Cubic W6Fe2Co4B from first principles

The starting structure is that of W6Fe6C (Fd-3m), with the Fe on one of its sites replaced by Co, and C replaced by B.

Method
VASP relaxed the atoms and the lattice in PBE, with PBE PAW potentials (B, Fe_pv, Co, W_sv), a 520 eV cutoff, Gaussian smearing of 0.1 eV and 4×4×4 k-points along the computed cell's own vectors. The spins are collinear and spin–orbit coupling is left out, so no moment has an orbital part. An atom's moment is the part within a sphere round it, so the atoms' moments needn't add up to the cell's.

Computing times, on virtual CPUs of a shared Intel Xeon server
Method | k-points | Work | Runs | Total CPU time
PBE (VASP) | 4×4×4 | 1 cell of 26 atoms, relaxed | 6 | 22 h
A total includes any relaxation, mostly from another method's geometry, and further runs for band edges, spin states, other properties or references, whose cells and meshes can differ.

The PBE formation energy is against the pure elements, each relaxed by the same method, and has no fitted corrections. In a test on known compounds, such values lay typically 0.05 eV per atom from measured enthalpies, and over 0.18 in one case of ten. It doesn't show whether the crystal is stable against other compounds.

Results
Property | Method and value
Net spin moment of the 26-atom cell | PBE gives 0.00 μB
Formation energy | PBE gives −0.072 eV/atom
Volume | PBE gives 12.54 Å³ per atom

In PBE the state given has no atom with a moment of 0.1 μB or more, and no gap or one of under 0.1 eV. Its spins started with sizes of 3 μB on Fe and 2.5 μB on Co. The crystal was first relaxed from a start with parallel spins, and two other patterns of signs were then tried at that geometry. Both ended with much the same moments as the first. An order that wasn't tried may lie lower. The relaxation kept the symmetry of the atoms and their starting spins. Any distortions of under 0.02 Å were then averaged out.

Structure
The crystal is cubic, Fd-3m (No. 227, origin choice 1), with a = 10.924 Å. These and the sites are of the conventional cell, and the computed one has 26 atoms.

Element | Site | Position | Spin moment in PBE (μB)
B | 8a | 0, 0, 0 | 0.00
Fe | 16d | 0.1250, 0.1250, 0.6250 | 0.00
Co | 32e | 0.0807, 0.0807, 0.4193 | 0.00
W | 48f | 0, 0, 0.2006 | 0.00